Relaxed structures from a DFT study of Ge on B's site in BN (F-43m)

They can include metastable forms and reference structures, such as a clean host or a free molecule. Learned potentials proposed many of the starting structures, and made any amorphous part.

A periodic cell (B63GeN64, charge +1), relaxed in r2SCAN:
128
Lattice="-7.2194 0 7.2194 0 7.2194 7.2194 -7.2194 7.2194 0" pbc="T T T"
B -3.61 3.609 0.002
B -3.615 1.809 1.81
B -5.41 3.603 1.81
B -1.809 3.615 1.81
B -3.604 5.409 1.81
N -2.708 2.707 2.707
N -4.511 4.511 2.707
N -6.317 6.316 2.709
N -8.122 8.121 2.709
B -3.609 0 3.61
B -5.41 1.808 3.605
B -1.809 1.809 3.617
B -7.218 3.609 3.61
B -3.61 3.609 3.611
B -0.001 3.609 3.611
B -9.026 5.412 3.621
B -5.41 5.41 3.616
B -1.809 5.41 3.605
B -7.219 7.219 3.619
B -3.61 7.218 3.61
B -5.412 9.026 3.621
N -4.512 2.707 4.511
N -6.316 4.512 4.511
N -2.708 4.511 4.511
N -8.122 6.316 4.512
N -4.512 6.315 4.512
N -9.926 8.122 4.512
N -6.317 8.121 4.513
N -8.123 9.926 4.511
B -3.604 1.808 5.411
B -9.027 3.62 5.413
B -5.41 3.615 5.411
B -1.809 3.603 5.411
B -10.818 5.411 5.413
B -7.218 5.416 5.417
B -3.615 5.41 5.411
B -9.023 7.221 5.417
B -5.416 7.217 5.417
B -7.221 9.022 5.417
B -3.621 9.026 5.413
B -5.412 10.817 5.413
N -6.317 2.709 6.316
N -8.122 4.513 6.316
N -4.512 4.512 6.315
N -9.925 6.316 6.316
N -6.317 6.316 6.316
N -2.71 6.317 6.316
N -11.729 8.121 6.316
N -8.121 8.121 6.316
N -4.513 8.122 6.316
N -9.926 9.925 6.315
N -6.316 9.925 6.316
N -8.121 11.728 6.316
B -7.22 3.618 7.22
B -3.61 3.609 7.22
B -9.023 5.415 7.222
B -5.416 5.416 7.219
B -10.82 7.219 7.22
B -7.219 7.219 7.22
B -3.618 7.219 7.22
B -9.023 9.022 7.218
B -5.416 9.022 7.222
B -12.587 9.07 7.225
B -7.219 10.819 7.22
B -9.071 12.587 7.225
N -8.122 2.71 8.121
N -9.926 4.512 8.122
N -6.317 4.513 8.121
N -11.728 6.316 8.121
N -8.121 6.317 8.12
N -4.513 6.316 8.121
N -9.925 8.121 8.121
N -6.317 8.121 8.12
N -2.71 8.121 8.121
N -11.713 9.944 8.122
N -8.122 9.925 8.121
N -4.512 9.926 8.122
N -9.945 11.713 8.122
N -6.317 11.728 8.121
N -13.421 8.236 8.238
N -8.236 13.42 8.238
B -5.412 3.62 9.027
B -7.221 5.416 9.024
B -3.62 5.412 9.027
B -9.023 7.217 9.024
B -5.416 7.221 9.024
B -10.818 9.026 9.027
B -7.217 9.022 9.024
B -9.026 10.818 9.027
B -12.587 7.223 9.072
B -14.435 9.07 9.072
B -7.223 12.587 9.072
B -9.07 14.434 9.072
N -8.123 4.512 9.925
N -9.926 6.315 9.925
N -6.317 6.316 9.924
N -11.713 8.122 9.944
N -8.122 8.121 9.924
N -4.512 8.122 9.925
N -13.535 9.945 9.944
N -9.927 9.926 9.925
N -6.316 9.926 9.925
N -11.731 11.731 9.925
N -8.123 11.713 9.944
N -9.945 13.534 9.944
B -5.412 5.411 10.819
B -7.219 7.219 10.821
B -9.027 9.026 10.819
B -10.829 10.828 10.83
N -8.121 6.317 11.728
N -9.945 8.123 11.712
N -6.317 8.121 11.728
N -11.731 9.926 11.73
N -8.123 9.945 11.712
N -13.535 11.712 11.712
N -9.926 11.731 11.73
N -11.713 13.534 11.712
B -9.071 7.225 12.588
B -7.225 9.071 12.588
B -14.433 12.586 12.588
B -12.587 14.432 12.588
N -8.24 8.24 13.419
N -13.418 13.417 13.419
N -9.945 9.945 13.534
N -11.713 11.712 13.534
Ge -7.219 7.219 14.437
B -9.071 9.071 14.435
B -12.587 12.586 14.435

A periodic cell (B63GeN64, charge -1), relaxed in r2SCAN:
128
Lattice="-7.2194 0 7.2194 0 7.2194 7.2194 -7.2194 7.2194 0" pbc="T T T"
B -1.809 0.003 1.811
B -3.611 1.806 1.811
B -5.414 3.609 1.811
B -7.217 5.412 1.811
B -5.378 7.238 1.884
B -7.201 9.062 1.884
N -2.707 2.711 2.705
N -4.509 4.513 2.706
N -6.311 6.314 2.721
N -8.125 8.129 2.721
B -1.81 1.806 3.613
B -7.221 3.615 3.607
B -3.611 3.609 3.613
B -9.019 5.421 3.606
B -5.415 5.411 3.613
B -10.824 7.219 3.606
B -7.216 7.224 3.613
N -4.512 2.708 4.511
N -6.316 4.518 4.507
N -2.707 4.513 4.507
N -8.118 6.321 4.512
N -4.511 6.317 4.51
N -9.921 8.124 4.507
N -6.314 8.126 4.513
N -8.122 9.929 4.51
B -5.428 0.023 5.43
B -7.194 1.79 5.434
B -9.021 3.619 5.406
B -5.418 3.625 5.42
B -1.811 3.609 5.416
B -10.82 5.419 5.406
B -7.217 5.415 5.414
B -3.611 5.409 5.416
B -9.024 7.223 5.413
B -5.412 7.22 5.413
B -1.881 7.237 5.379
B -10.814 9.022 5.42
B -7.219 9.028 5.414
B -7.202 12.561 5.379
N -6.315 2.755 6.314
N -8.124 4.52 6.313
N -4.508 4.518 6.314
N -9.92 6.316 6.313
N -6.315 6.321 6.314
N -2.721 6.316 6.309
N -11.686 8.123 6.314
N -8.119 8.124 6.314
N -4.514 8.126 6.312
N -9.922 9.931 6.314
N -6.314 9.926 6.312
N -8.124 11.719 6.309
Ge -7.034 0.189 7.038
B -5.436 1.785 7.191
B -10.826 3.614 7.213
B -7.211 3.622 7.214
B -9.023 5.417 7.218
B -5.413 5.414 7.217
B -1.812 5.409 7.218
B -10.817 7.228 7.213
B -7.218 7.222 7.219
B -3.611 7.223 7.217
B -9.026 9.026 7.218
B -5.412 9.027 7.219
B -1.877 9.061 7.203
B -10.824 10.834 7.223
B -7.217 10.829 7.217
B -5.379 12.564 7.204
N -8.118 2.706 8.117
N -9.925 4.515 8.121
N -6.314 4.52 8.122
N -11.733 6.322 8.117
N -8.12 6.319 8.118
N -4.513 6.321 8.117
N -9.92 8.125 8.122
N -6.315 8.124 8.117
N -2.721 8.129 8.123
N -11.712 9.945 8.118
N -8.118 9.927 8.117
N -4.511 9.929 8.121
N -9.924 11.735 8.115
N -6.311 11.719 8.123
N -8.159 13.501 8.159
N -13.414 8.244 8.377
B -9.021 3.611 9.022
B -5.404 3.62 9.023
B -10.828 5.419 9.023
B -7.216 5.415 9.025
B -3.604 5.421 9.02
B -9.024 7.224 9.025
B -5.413 7.223 9.026
B -10.819 9.035 9.024
B -7.217 9.027 9.026
B -9.019 10.835 9.02
N -8.122 4.514 9.923
N -9.925 6.317 9.923
N -6.315 6.316 9.918
N -8.124 8.124 9.918
N -4.508 8.125 9.92
N -9.92 9.938 9.918
N -6.315 9.931 9.92
N -11.721 11.739 9.918
N -8.116 11.735 9.923
N -9.925 13.543 9.924
N -11.696 8.128 9.955
N -13.53 9.963 9.955
B -7.211 3.615 10.826
B -9.023 5.416 10.827
B -5.405 5.417 10.819
B -10.825 7.229 10.825
B -7.213 7.227 10.817
B -12.626 9.033 10.836
B -9.023 9.034 10.819
B -5.419 9.021 10.817
B -10.822 10.837 10.822
N -8.121 6.319 11.729
N -9.956 8.128 11.695
N -6.317 8.121 11.688
N -11.727 9.932 11.726
N -8.12 9.946 11.71
N -13.53 11.704 11.696
N -9.919 11.739 11.721
N -11.712 13.54 11.71
B -10.836 9.034 12.626
B -12.625 10.823 12.626
N -8.37 8.243 13.411
N -13.416 13.293 13.411
N -9.955 9.962 13.529
N -11.698 11.705 13.529

A periodic cell (B139GeN140, charge +1), relaxed in r2SCAN:
280
Lattice="0 -10.829 -7.2194 10.829 7.2194 0 7.2194 0 10.829" pbc="T T T"
N 2.734 -8.096 -6.314
N 1.022 -9.807 -6.198
N 9.807 -4.631 -6.198
B 3.626 -9.018 -5.407
B 1.813 -7.203 -5.409
B 5.415 -7.22 -5.413
B 7.204 -5.421 -5.407
B 8.973 -3.615 -5.363
B 10.835 -1.753 -5.363
N 2.733 -9.924 -4.485
N 0.905 -8.095 -4.486
N 4.517 -8.12 -4.508
N 2.712 -6.312 -4.511
N 6.313 -6.32 -4.508
N 4.515 -4.511 -4.513
N 8.096 -4.515 -4.486
N 6.316 -2.706 -4.512
N 9.925 -2.706 -4.509
B 1.811 -9.016 -3.593
B 3.612 -7.217 -3.608
B 7.218 -7.222 -3.606
B 1.807 -5.414 -3.61
B 5.412 -5.414 -3.607
B 9.017 -5.422 -3.592
B 3.614 -3.611 -3.613
B 7.205 -3.608 -3.595
B 10.827 -3.609 -3.599
B 9.018 -1.798 -3.601
B 10.828 0.016 -3.594
N 2.709 -8.117 -2.702
N 6.318 -8.123 -2.705
N 4.512 -6.317 -2.707
N 8.119 -6.32 -2.701
N 2.712 -4.516 -2.71
N 6.312 -4.511 -2.702
N 9.925 -4.513 -2.705
N 4.519 -2.71 -2.71
N 8.12 -2.705 -2.704
N 11.73 -2.705 -2.707
N 6.317 -0.902 -2.708
N 9.925 -0.899 -2.704
N 8.12 0.902 -2.708
N 11.731 0.911 -2.7
B 3.609 -9.023 -1.804
B 5.415 -7.217 -1.807
B 3.613 -5.417 -1.804
B 7.218 -5.411 -1.803
B 10.829 -5.416 -1.801
B 1.812 -3.626 -1.812
B 5.416 -3.611 -1.801
B 9.023 -3.607 -1.801
B 12.63 -3.611 -1.805
B 3.627 -1.812 -1.812
B 7.219 -1.803 -1.802
B 10.826 -1.802 -1.802
B 5.418 0 -1.806
B 9.021 0.001 -1.802
B 12.633 0.004 -1.8
B 7.218 1.802 -1.806
B 10.827 1.806 -1.802
N 1.022 -1.023 -1.022
N 4.51 -8.117 -0.906
N 8.123 -8.122 -0.903
N 2.707 -6.314 -0.901
N 6.318 -6.312 -0.908
N 9.927 -6.317 -0.902
N 4.517 -4.517 -0.901
N 8.122 -4.511 -0.902
N 11.73 -4.512 -0.903
N 2.733 -2.733 -0.905
N 6.317 -2.707 -0.901
N 9.926 -2.706 -0.902
N 13.528 -2.706 -0.91
N 4.515 -0.904 -0.903
N 8.121 -0.901 -0.901
N 11.729 -0.9 -0.903
N 6.317 0.901 -0.902
N 9.924 0.904 -0.901
N 8.118 2.704 -0.903
N 11.732 2.708 -0.901
N 9.925 4.508 -0.902
B 5.408 -9.017 -0.016
B 3.607 -7.215 -0.001
B 7.221 -7.205 -0.014
B 5.418 -5.413 -0.002
B 9.027 -5.411 0
B 12.632 -5.416 -0.002
B 3.624 -3.624 0.002
B 7.221 -3.609 0.001
B 10.828 -3.608 0
B 14.423 -3.61 -0.016
B 1.856 -1.857 -0.005
B 5.419 -1.807 0.002
B 9.023 -1.804 0.002
B 12.628 -1.803 -0.003
Ge 0 0 0
B 3.62 -0.002 0
B 7.219 -0.001 0.002
B 10.826 0.001 0.001
B 5.415 1.801 -0.001
B 9.021 1.801 0.001
B 12.633 1.803 0.002
B 7.204 3.593 0
B 10.828 3.6 0.002
B 8.972 5.363 0.006
N 6.314 -8.096 0.877
N 4.509 -6.311 0.9
N 8.124 -6.314 0.9
N 11.731 -6.317 0.901
N 2.707 -4.513 0.904
N 6.318 -4.512 0.903
N 9.928 -4.51 0.901
N 13.533 -4.513 0.899
N 4.516 -2.71 0.905
N 8.122 -2.707 0.902
N 11.73 -2.706 0.901
N 15.315 -2.704 0.875
N 2.711 -0.904 0.904
N 6.317 -0.903 0.904
N 9.926 -0.902 0.903
N 13.529 -0.898 0.898
N 4.513 0.901 0.905
N 8.12 0.901 0.904
N 11.729 0.904 0.902
N 6.31 2.699 0.904
N 9.923 2.705 0.905
N 8.095 4.486 0.906
N 11.731 4.509 0.904
B 7.214 -8.973 1.753
B 5.408 -7.202 1.797
B 9.031 -7.211 1.798
B 7.222 -5.41 1.803
B 10.83 -5.412 1.801
B 5.418 -3.61 1.807
B 9.025 -3.608 1.804
B 12.63 -3.609 1.802
B 16.192 -3.604 1.752
B 3.619 -1.812 1.812
B 7.221 -1.806 1.806
B 10.828 -1.804 1.804
B 14.421 -1.796 1.796
B 5.418 -0.004 1.808
B 9.024 -0.002 1.806
B 12.628 0.004 1.804
B 7.217 1.799 1.807
B 10.827 1.802 1.807
B 14.436 1.808 1.806
B 9.016 3.592 1.814
B 12.638 3.602 1.812
B 1.856 0.005 1.857
B 10.822 5.363 1.857
N 6.198 -9.807 2.587
N 8.123 -8.118 2.706
N 6.316 -6.314 2.705
N 9.93 -6.314 2.705
N 4.512 -4.512 2.707
N 8.123 -4.512 2.706
N 11.733 -4.511 2.705
N 15.337 -4.512 2.706
N 6.319 -2.709 2.708
N 9.928 -2.707 2.707
N 13.535 -2.705 2.704
N 4.515 -0.905 2.711
N 8.122 -0.903 2.708
N 11.731 -0.901 2.706
N 15.315 -0.876 2.703
N 6.317 0.899 2.71
N 9.926 0.901 2.708
N 13.529 0.91 2.707
N 8.118 2.7 2.712
N 11.729 2.706 2.71
N 9.922 4.486 2.734
N 13.537 4.511 2.709
N 11.731 6.317 2.712
B 9.077 -8.973 3.615
B 7.22 -7.209 3.608
B 10.845 -7.204 3.608
B 5.413 -5.411 3.61
B 9.027 -5.411 3.606
B 12.635 -5.411 3.607
B 7.221 -3.61 3.609
B 10.83 -3.609 3.606
B 14.429 -3.608 3.608
B 5.418 -1.808 3.611
B 9.025 -1.806 3.608
B 12.631 -1.802 3.608
B 16.192 -1.752 3.603
B 3.625 -0.001 3.626
B 7.22 -0.003 3.611
B 10.829 0 3.609
B 14.424 0.017 3.608
B 5.419 1.803 3.614
B 9.024 1.799 3.613
B 12.631 1.807 3.611
B 10.828 3.595 3.626
B 14.44 3.607 3.612
B 12.638 5.408 3.619
N 8.124 -6.317 4.511
N 11.74 -6.31 4.512
N 6.317 -4.512 4.511
N 9.929 -4.513 4.509
N 13.537 -4.511 4.512
N 4.512 -2.709 4.512
N 8.123 -2.709 4.511
N 11.733 -2.707 4.509
N 15.338 -2.706 4.511
N 6.318 -0.905 4.513
N 9.928 -0.904 4.511
N 13.536 -0.9 4.51
N 17.146 -0.898 4.512
N 4.519 0.902 4.52
N 8.122 0.899 4.514
N 11.732 0.902 4.512
N 15.339 0.906 4.512
N 9.927 2.699 4.52
N 13.535 2.708 4.513
N 11.732 4.51 4.516
N 13.538 6.315 4.515
B 7.219 -5.415 5.411
B 10.833 -5.41 5.413
B 5.413 -3.611 5.412
B 9.026 -3.613 5.408
B 12.633 -3.607 5.414
B 7.22 -1.808 5.411
B 10.833 -1.805 5.409
B 14.431 -1.798 5.418
B 5.418 -0.003 5.415
B 9.027 -0.002 5.412
B 12.636 0.002 5.411
B 16.238 0.009 5.419
B 7.222 1.804 5.413
B 10.831 1.802 5.416
B 14.438 1.808 5.415
B 9.026 3.607 5.417
B 12.635 3.608 5.417
B 14.439 5.411 5.415
N 8.123 -4.519 6.309
N 6.317 -2.711 6.314
N 9.932 -2.711 6.31
N 8.124 -0.906 6.315
N 11.739 -0.903 6.309
N 15.34 -0.901 6.317
N 6.318 0.903 6.318
N 9.93 0.9 6.316
N 13.537 0.903 6.316
N 17.144 0.905 6.318
N 11.733 2.706 6.318
N 15.34 2.708 6.317
N 13.536 4.511 6.317
N 15.339 6.315 6.315
B 7.219 -3.626 7.203
B 9.033 -1.814 7.202
B 12.637 -1.804 7.217
B 7.221 -0.002 7.209
B 10.846 -0.001 7.204
B 14.437 0.002 7.221
B 9.031 1.808 7.212
B 12.637 1.806 7.218
B 16.24 1.805 7.219
B 10.832 3.611 7.217
B 14.437 3.608 7.217
B 16.238 5.408 7.211
N 8.125 -2.734 8.095
N 6.317 -0.904 8.118
N 9.954 -0.907 8.096
N 8.123 0.901 8.119
N 11.736 0.903 8.119
N 9.929 2.707 8.12
N 13.537 2.707 8.121
N 17.144 2.705 8.12
N 15.34 4.511 8.121
B 7.225 -1.857 8.973
B 9.077 -0.007 8.973
B 10.839 1.809 9.018
B 12.634 3.609 9.02
B 16.237 3.601 9.019
B 14.43 5.409 9.018
N 9.931 0.902 9.926
N 11.734 2.708 9.925
N 13.534 4.51 9.925

A periodic cell (B63GeN64, charge +1), relaxed in HSE06:
128
Lattice="-7.2194 0 7.2194 0 7.2194 7.2194 -7.2194 7.2194 0" pbc="T T T"
B -3.61 3.609 0.002
B -3.615 1.809 1.81
B -5.41 3.603 1.81
B -1.809 3.615 1.81
B -3.604 5.41 1.81
N -2.708 2.707 2.707
N -4.511 4.511 2.707
N -6.317 6.316 2.71
N -8.122 8.121 2.71
B -3.609 0 3.61
B -5.41 1.808 3.605
B -1.809 1.809 3.616
B -7.218 3.609 3.61
B -3.61 3.609 3.611
B -0.001 3.609 3.61
B -9.026 5.412 3.621
B -5.41 5.41 3.616
B -1.809 5.41 3.605
B -7.219 7.219 3.619
B -3.61 7.218 3.61
B -5.413 9.025 3.621
N -4.511 2.707 4.511
N -6.316 4.512 4.512
N -2.708 4.511 4.511
N -8.122 6.316 4.513
N -4.512 6.315 4.512
N -9.926 8.122 4.512
N -6.317 8.121 4.513
N -8.123 9.926 4.512
B -3.604 1.808 5.411
B -9.026 3.62 5.413
B -5.41 3.615 5.411
B -1.809 3.604 5.411
B -10.818 5.412 5.413
B -7.218 5.416 5.417
B -3.615 5.41 5.411
B -9.023 7.221 5.417
B -5.416 7.217 5.417
B -7.221 9.022 5.417
B -3.62 9.026 5.413
B -5.412 10.817 5.413
N -6.317 2.71 6.316
N -8.122 4.513 6.316
N -4.512 4.512 6.315
N -9.925 6.316 6.316
N -6.317 6.317 6.316
N -2.71 6.317 6.316
N -11.729 8.121 6.316
N -8.121 8.121 6.316
N -4.514 8.121 6.316
N -9.926 9.926 6.315
N -6.317 9.924 6.316
N -8.121 11.728 6.316
B -7.22 3.618 7.22
B -3.61 3.609 7.219
B -9.023 5.415 7.222
B -5.416 5.416 7.218
B -10.82 7.219 7.22
B -7.219 7.219 7.22
B -3.618 7.219 7.22
Ge 0 7.219 7.218
B -9.023 9.022 7.218
B -5.416 9.022 7.222
B -12.589 9.069 7.224
B -7.219 10.819 7.22
B -9.069 12.588 7.224
N -8.122 2.71 8.121
N -9.926 4.512 8.122
N -6.317 4.513 8.121
N -11.728 6.316 8.121
N -8.121 6.317 8.12
N -4.514 6.316 8.121
N -9.925 8.121 8.121
N -6.317 8.121 8.12
N -2.71 8.121 8.121
N -11.714 9.943 8.122
N -8.122 9.924 8.121
N -4.512 9.926 8.122
N -9.944 11.714 8.122
N -6.317 11.727 8.121
N -13.428 8.23 8.231
N -8.23 13.427 8.231
B -5.413 3.62 9.027
B -7.221 5.415 9.024
B -3.62 5.412 9.027
B -9.023 7.217 9.024
B -5.416 7.221 9.024
B -10.818 9.025 9.027
B -7.217 9.022 9.024
B -9.026 10.818 9.027
B -12.589 7.222 9.07
B -14.435 9.069 9.07
B -7.223 12.588 9.07
B -9.069 14.435 9.07
N -8.123 4.512 9.925
N -9.926 6.315 9.925
N -6.317 6.316 9.924
N -11.714 8.122 9.943
N -8.122 8.121 9.924
N -4.513 8.122 9.925
N -13.535 9.944 9.943
N -9.926 9.926 9.925
N -6.316 9.926 9.925
N -11.731 11.731 9.925
N -8.123 11.713 9.943
N -9.944 13.535 9.943
B -5.412 5.412 10.819
B -7.219 7.219 10.821
B -9.026 9.026 10.819
B -10.829 10.828 10.83
N -8.121 6.317 11.727
N -9.944 8.123 11.713
N -6.317 8.121 11.727
N -11.732 9.926 11.73
N -8.123 9.944 11.713
N -13.535 11.713 11.713
N -9.926 11.731 11.73
N -11.714 13.534 11.713
B -9.07 7.224 12.589
B -7.224 9.069 12.589
B -14.434 12.587 12.589
B -12.588 14.433 12.589
N -8.232 8.232 13.426
N -13.426 13.424 13.426
N -9.944 9.944 13.534
N -11.714 11.713 13.534
B -9.069 9.069 14.436
B -12.588 12.588 14.436

A periodic cell (B63GeN64, net moment 1 μB), relaxed in HSE06:
128
Lattice="-7.2194 0 7.2194 0 7.2194 7.2194 -7.2194 7.2194 0" pbc="T T T"
B -5.39 5.389 0
Ge -0.078 0.077 0.079
B -5.41 3.603 1.806
B -3.603 5.409 1.806
B -7.217 9.046 1.828
N -2.704 2.703 2.703
N -4.51 4.509 2.705
N -6.317 6.317 2.705
N -8.117 8.115 2.719
B -5.409 1.804 3.605
B -7.222 3.61 3.612
B -3.607 3.606 3.608
B -9.029 5.412 3.622
B -5.411 5.41 3.612
B -1.805 5.408 3.605
B -10.831 7.217 3.613
B -7.22 7.219 3.619
B -3.611 7.221 3.612
B -9.021 9.02 3.617
B -5.412 9.028 3.622
B -7.218 10.83 3.613
N -4.51 2.705 4.508
N -6.315 4.511 4.51
N -2.706 4.509 4.508
N -8.121 6.314 4.513
N -4.512 6.314 4.51
N -9.926 8.12 4.511
N -6.315 8.12 4.513
N -8.121 9.925 4.511
B -9.029 3.62 5.412
B -5.411 3.611 5.412
B -10.826 5.414 5.415
B -7.219 5.413 5.415
B -3.613 5.41 5.412
B -12.607 7.218 5.389
B -9.022 7.219 5.414
B -5.414 7.218 5.414
B -10.824 9.023 5.41
B -7.22 9.021 5.414
B -3.622 9.028 5.412
B -9.024 10.823 5.41
B -5.415 10.825 5.415
B -7.219 12.607 5.39
N -6.316 2.706 6.315
N -8.121 4.513 6.314
N -4.512 4.511 6.314
N -9.924 6.316 6.316
N -6.317 6.316 6.315
N -2.707 6.316 6.315
N -11.721 8.122 6.315
N -8.121 8.12 6.316
N -4.515 8.12 6.314
N -9.925 9.924 6.314
N -6.317 9.923 6.316
N -8.123 11.721 6.315
B -7.22 3.617 7.221
B -3.612 3.611 7.224
B -9.022 5.413 7.22
B -5.413 5.412 7.22
B -10.821 7.219 7.22
B -7.219 7.218 7.22
B -3.618 7.218 7.221
B -9.023 9.022 7.219
B -5.414 9.022 7.22
B -1.828 9.047 7.218
B -12.57 9.062 7.233
B -7.219 10.821 7.22
B -3.611 10.829 7.219
B -9.063 12.571 7.232
N -8.115 2.719 8.115
N -9.925 4.511 8.12
N -6.315 4.514 8.12
N -11.722 6.314 8.122
N -8.121 6.316 8.12
N -4.515 6.314 8.12
N -9.923 8.121 8.121
N -6.317 8.12 8.119
N -2.72 8.115 8.115
N -8.122 9.923 8.121
N -4.512 9.925 8.12
N -11.707 9.951 8.124
N -9.951 11.706 8.124
N -6.315 11.722 8.122
N -13.36 8.238 8.236
N -8.239 13.361 8.236
B -9.02 3.613 9.022
B -5.411 3.621 9.029
B -7.22 5.412 9.023
B -3.622 5.41 9.029
B -9.023 7.217 9.023
B -5.413 7.219 9.023
B -10.819 9.027 9.029
B -7.218 9.022 9.023
B -3.615 9.02 9.022
B -9.028 10.818 9.028
B -9.048 14.435 9.048
B -12.572 7.23 9.063
B -7.231 12.573 9.063
N -8.121 4.511 9.925
N -9.925 6.314 9.924
N -6.317 6.316 9.923
N -8.122 8.121 9.922
N -4.512 8.12 9.925
N -13.532 9.945 9.945
N -9.928 9.927 9.927
N -6.315 9.924 9.924
N -11.734 11.733 9.93
N -9.947 13.532 9.945
N -11.707 8.124 9.951
N -8.125 11.707 9.95
B -5.415 5.414 10.828
B -7.22 7.219 10.823
B -9.028 9.027 10.819
B -10.833 10.832 10.833
N -8.123 6.315 11.721
N -9.952 8.124 11.706
N -6.316 8.123 11.721
N -11.734 9.93 11.732
N -8.126 9.951 11.706
N -13.537 11.723 11.722
N -9.931 11.733 11.732
N -11.723 13.536 11.722
B -9.063 7.23 12.572
B -7.232 9.062 12.572
N -8.239 8.237 13.361
N -9.946 9.945 13.531
N -11.723 11.722 13.536
N -13.463 13.463 13.463

A periodic cell (B63GeN64, charge -1), relaxed in HSE06:
128
Lattice="-7.2194 0 7.2194 0 7.2194 7.2194 -7.2194 7.2194 0" pbc="T T T"
B -3.612 1.805 1.809
B -5.416 3.609 1.809
B -7.22 5.413 1.81
B -9.028 7.22 1.811
B -5.381 7.237 1.881
B -7.202 9.059 1.881
N -2.706 2.71 2.705
N -4.51 4.514 2.705
N -6.312 6.315 2.72
N -8.125 8.128 2.72
B -1.808 1.805 3.613
B -3.611 3.609 3.612
B -9.02 5.42 3.605
B -5.416 5.412 3.614
B -7.217 7.223 3.613
N -4.512 2.708 4.511
N -6.316 4.518 4.507
N -2.707 4.514 4.509
N -8.119 6.321 4.512
N -4.511 6.317 4.51
N -9.922 8.124 4.507
N -6.314 8.126 4.513
N -8.122 9.929 4.51
B -5.426 0.027 5.428
B -7.19 1.789 5.434
B -9.02 3.618 5.403
B -5.418 3.626 5.42
B -1.809 3.609 5.418
B -10.82 5.419 5.403
B -7.217 5.416 5.413
B -3.611 5.411 5.418
B -9.024 7.222 5.413
B -5.412 7.221 5.413
B -1.879 7.237 5.381
B -10.813 9.023 5.42
B -7.219 9.028 5.413
B -7.203 12.564 5.381
N -6.315 2.754 6.314
N -8.123 4.519 6.312
N -4.508 4.517 6.315
N -9.92 6.316 6.312
N -6.315 6.321 6.314
N -2.721 6.316 6.31
N -11.687 8.124 6.313
N -8.118 8.125 6.314
N -4.513 8.126 6.312
N -9.922 9.932 6.315
N -6.314 9.927 6.312
N -8.123 11.72 6.31
Ge -7.043 0.179 7.047
B -5.438 1.784 7.186
B -10.826 3.614 7.212
B -7.212 3.622 7.214
B -9.023 5.417 7.216
B -5.412 5.415 7.218
B -1.81 5.41 7.221
B -10.817 7.228 7.213
B -7.218 7.222 7.218
B -3.611 7.222 7.218
B -9.025 9.027 7.218
B -5.412 9.027 7.219
B -1.875 9.058 7.203
B -10.825 10.834 7.225
B -7.217 10.829 7.217
B -5.381 12.567 7.203
N -8.117 2.705 8.116
N -9.925 4.515 8.119
N -6.314 4.519 8.122
N -11.734 6.323 8.117
N -8.12 6.32 8.118
N -4.512 6.321 8.118
N -9.92 8.126 8.122
N -6.315 8.124 8.118
N -2.72 8.128 8.123
N -11.709 9.949 8.122
N -8.119 9.928 8.118
N -4.511 9.929 8.121
N -9.925 11.734 8.117
N -6.312 11.721 8.122
N -8.162 13.498 8.162
N -13.422 8.236 8.366
B -9.021 3.611 9.022
B -10.828 5.419 9.022
B -7.215 5.416 9.024
B -3.603 5.42 9.021
B -9.024 7.224 9.024
B -5.412 7.222 9.025
B -10.819 9.038 9.023
B -7.218 9.027 9.025
B -12.621 10.838 9.022
B -9.02 10.836 9.022
N -8.121 4.514 9.923
N -9.925 6.318 9.923
N -6.314 6.316 9.919
N -8.123 8.125 9.919
N -4.508 8.124 9.921
N -9.92 9.937 9.919
N -6.316 9.932 9.921
N -11.722 11.739 9.919
N -8.116 11.734 9.925
N -9.925 13.542 9.924
N -11.697 8.129 9.954
N -13.529 9.962 9.954
B -7.21 3.615 10.826
B -9.023 5.417 10.827
B -5.402 5.418 10.819
B -10.825 7.229 10.825
B -7.213 7.226 10.817
B -12.625 9.034 10.836
B -9.022 9.037 10.819
B -5.418 9.022 10.816
B -10.821 10.838 10.822
B -7.223 10.833 10.826
B -10.824 14.436 10.825
N -8.12 6.32 11.73
N -9.954 8.129 11.696
N -6.316 8.122 11.688
N -11.727 9.932 11.726
N -8.124 9.948 11.707
N -13.529 11.706 11.697
N -9.92 11.739 11.722
N -11.709 13.535 11.706
B -10.836 9.034 12.625
B -12.625 10.823 12.626
N -8.359 8.234 13.419
N -13.424 13.304 13.418
N -9.954 9.961 13.528
N -11.698 11.706 13.528
